Relaxed structures: Zr2GeSiO8

A uniaxial stress strained Zr2GeSiO8 along [100]. Positive strain is tensile. The atoms and the rest of the lattice relaxed, so that the only stress is the imposed one.

Zr2GeSiO8 (I-4), -1% uniaxial strain along [100], relaxed in LDA (VASP):
{"group": "C2", "cell": {"a": 6.722, "b": 10.432, "c": 4.729, "beta": 134.47}, "sites": [["Ge", "2b", 0, 0.7519, 0.5], ["O", "4c", 0.1649, 0.0796, 0.9127], ["O", "4c", 0.1674, 0.6675, 0.3932], ["O", "4c", 0.2249, 0.3324, 0.0559], ["O", "4c", 0.2499, 0.92, 0.4171], ["Si", "2a", 0, 0.9993, 0], ["Zr", "2a", 0, 0.5004, 0], ["Zr", "2b", 0, 0.2492, 0.5]]}

Zr2GeSiO8 (I-4), -2% uniaxial strain along [100], relaxed in LDA (VASP):
{"group": "C2", "cell": {"a": 6.689, "b": 10.459, "c": 4.681, "beta": 133.94}, "sites": [["Ge", "2b", 0, 0.7538, 0.5], ["O", "4c", 0.1643, 0.0795, 0.9112], ["O", "4c", 0.1669, 0.6675, 0.3932], ["O", "4c", 0.2245, 0.3324, 0.0544], ["O", "4c", 0.2486, 0.9199, 0.4175], ["Si", "2a", 0, 0.9986, 0], ["Zr", "2a", 0, 0.5009, 0], ["Zr", "2b", 0, 0.2484, 0.5]]}

Zr2GeSiO8 (I-4), -3% uniaxial strain along [100], relaxed in LDA (VASP):
{"group": "C2", "cell": {"a": 6.657, "b": 10.489, "c": 4.634, "beta": 133.4}, "sites": [["Ge", "2b", 0, 0.7557, 0.5], ["O", "4c", 0.1638, 0.0793, 0.9098], ["O", "4c", 0.1664, 0.6674, 0.3932], ["O", "4c", 0.224, 0.3323, 0.0528], ["O", "4c", 0.2472, 0.9198, 0.4179], ["Si", "2a", 0, 0.9979, 0], ["Zr", "2a", 0, 0.5013, 0], ["Zr", "2b", 0, 0.2476, 0.5]]}

Zr2GeSiO8 (I-4), -3% uniaxial strain along [100], other dimensions held, relaxed in LDA (VASP):
{"group": "C2", "cell": {"a": 6.655, "b": 10.407, "c": 4.634, "beta": 134.13}, "sites": [["Ge", "2b", 0, 0.2473, 0.5], ["O", "4c", 0.1655, 0.9197, 0.4181], ["O", "4c", 0.1682, 0.3333, 0.9414], ["O", "4c", 0.2252, 0.6667, 0.3952], ["O", "4c", 0.2485, 0.0809, 0.0796], ["Si", "2a", 0, 0.0007, 0], ["Zr", "2a", 0, 0.4994, 0], ["Zr", "2b", 0, 0.7514, 0.5]]}
